Computed properties of Pb2HgB2O6 (R-3m)

This crystal was built from Ba2HgB2O6 (R-3m; itself made from Ba2MgB2O6 by substitution) by replacing Ba by Pb.

We optimised the atoms and lattice with plane-wave r2SCAN in VASP, keeping the symmetry. We then ran the hybrid HSE06@PBE (GPAW) on the result. For comparison we relaxed it with PBE (Quantum ESPRESSO).

Computing times, on virtual CPUs of a shared server
Method | k-points | One run
r2SCAN (VASP) | 6×6×6 | not given
r2SCAN (GPAW) | 6×6×6 | 9.6 min on 8 CPUs
PBE (Quantum ESPRESSO) | 6×6×6 | not given
mBJ (VASP) | 6×6×6 | not given
HSE06@PBE (GPAW) | 3×3×3 | 3.1 min on 4 CPUs
One run is the wall time to compute the 11-atom cell from scratch, at fixed geometry with those k-points, plus any analysis of its bands, orbitals and charges, which differs between methods.

A machine-learned potential finds that this structure, once disturbed, distorts and gains at least 35 meV per atom. The HSE06@PBE k-mesh misses a band edge, which was reached by a step of 0.08 eV along the r2SCAN bands. Spin-orbit coupling is left out of the properties listed below, though the crystal holds Hg and Pb.

Trigonal, R-3m (No. 166, hexagonal axes), with a = 5.319 Å, c = 18.039 Å
B 6c (0, 0, 0.4232)
O 18h (0.1830, 0.3660, 0.0919)
Pb 6c (0, 0, 0.2083)
Hg 3a (0, 0, 0)

Hg has 6 O at 2.36 Å; B has 3 O at 1.39 Å.

Property | Method and value
Band gap (eV) | r2SCAN gives 2.08, HSE06@PBE gives 3.06, PBE gives 1.45
Formation energy (eV/atom) | r2SCAN gives −1.664, PBE gives −1.491
Volume per atom (Å³) | r2SCAN gives 13.39, PBE gives 13.90
Harmonic-mean electron mass (m_e) | r2SCAN gives 0.416, PBE gives 0.402

In r2SCAN the gap is indirect; the valence edge is mainly O p and Pb s; the conduction edge is mainly Hg s. mBJ in the program VASP disagrees on the harmonic-mean electron mass, giving 0.566 m_e.

At 0 K, the machine-learned potential MACE-MPA-0 finds it unstable, with imaginary vibration at the zone centre (down to 76i cm⁻¹).